Relaxed structures: In5GaSbBi5

A uniaxial stress strained In5GaSbBi5 along [010]. Positive strain is tensile. Indices refer to the conventional cell of the ordered crystal (Pmm2). On the tetragonal axes of the simpler crystal in which Sb and Bi aren't told apart, [010] is of the type <100>. The atoms and the rest of the lattice relaxed, so that the only stress is the imposed one.

In5GaSbBi5 (Pmm2), -1% uniaxial strain along [010], relaxed in PBE+D3(BJ) (VASP):
{"group": "Pmm2", "cell": {"a": 4.828, "b": 4.887, "c": 14.462}, "sites": [["Bi", "1b", 0, 0.5, 0.1982], ["Bi", "1b", 0, 0.5, 0.5324], ["Bi", "1b", 0, 0.5, 0.872], ["Bi", "1c", 0.5, 0, 0.1291], ["Bi", "1c", 0.5, 0, 0.8032], ["Ga", "1d", 0.5, 0.5, 0.0011], ["In", "1a", 0, 0, 0.3335], ["In", "1a", 0, 0, 0.6659], ["In", "1a", 0, 0, 0.9997], ["In", "1d", 0.5, 0.5, 0.3351], ["In", "1d", 0.5, 0.5, 0.6677], ["Sb", "1c", 0.5, 0, 0.4622]]}

In5GaSbBi5 (Pmm2), +1% uniaxial strain along [010], relaxed in PBE+D3(BJ) (VASP):
{"group": "Pmm2", "cell": {"a": 4.859, "b": 4.925, "c": 14.32}, "sites": [["Bi", "1b", 0, 0.5, 0.196], ["Bi", "1b", 0, 0.5, 0.8707], ["Bi", "1c", 0.5, 0, 0.129], ["Bi", "1c", 0.5, 0, 0.4682], ["Bi", "1c", 0.5, 0, 0.8022], ["Ga", "1d", 0.5, 0.5, 0.0005], ["In", "1a", 0, 0, 0.3321], ["In", "1a", 0, 0, 0.6646], ["In", "1a", 0, 0, 0.9987], ["In", "1d", 0.5, 0.5, 0.3342], ["In", "1d", 0.5, 0.5, 0.6666], ["Sb", "1b", 0, 0.5, 0.5371]]}

In5GaSbBi5 (Pmm2), +2% uniaxial strain along [010], relaxed in PBE+D3(BJ) (VASP):
{"group": "Pmm2", "cell": {"a": 4.844, "b": 4.974, "c": 14.255}, "sites": [["Bi", "1b", 0, 0.5, 0.1956], ["Bi", "1b", 0, 0.5, 0.8706], ["Bi", "1c", 0.5, 0, 0.1295], ["Bi", "1c", 0.5, 0, 0.4683], ["Bi", "1c", 0.5, 0, 0.8025], ["Ga", "1d", 0.5, 0.5, 0.0014], ["In", "1a", 0, 0, 0.331], ["In", "1a", 0, 0, 0.6637], ["In", "1a", 0, 0, 0.9978], ["In", "1d", 0.5, 0.5, 0.3352], ["In", "1d", 0.5, 0.5, 0.6675], ["Sb", "1b", 0, 0.5, 0.5369]]}

In5GaSbBi5 (Pmm2), +2% uniaxial strain along [010], other dimensions held, relaxed in PBE+D3(BJ) (VASP):
{"group": "Pmm2", "cell": {"a": 4.875, "b": 4.974, "c": 14.385}, "sites": [["Bi", "1b", 0, 0.5, 0.1968], ["Bi", "1b", 0, 0.5, 0.8715], ["Bi", "1c", 0.5, 0, 0.1284], ["Bi", "1c", 0.5, 0, 0.4674], ["Bi", "1c", 0.5, 0, 0.8013], ["Ga", "1d", 0.5, 0.5, 0.0009], ["In", "1a", 0, 0, 0.3316], ["In", "1a", 0, 0, 0.6641], ["In", "1a", 0, 0, 0.9982], ["In", "1d", 0.5, 0.5, 0.3347], ["In", "1d", 0.5, 0.5, 0.6671], ["Sb", "1b", 0, 0.5, 0.5381]]}
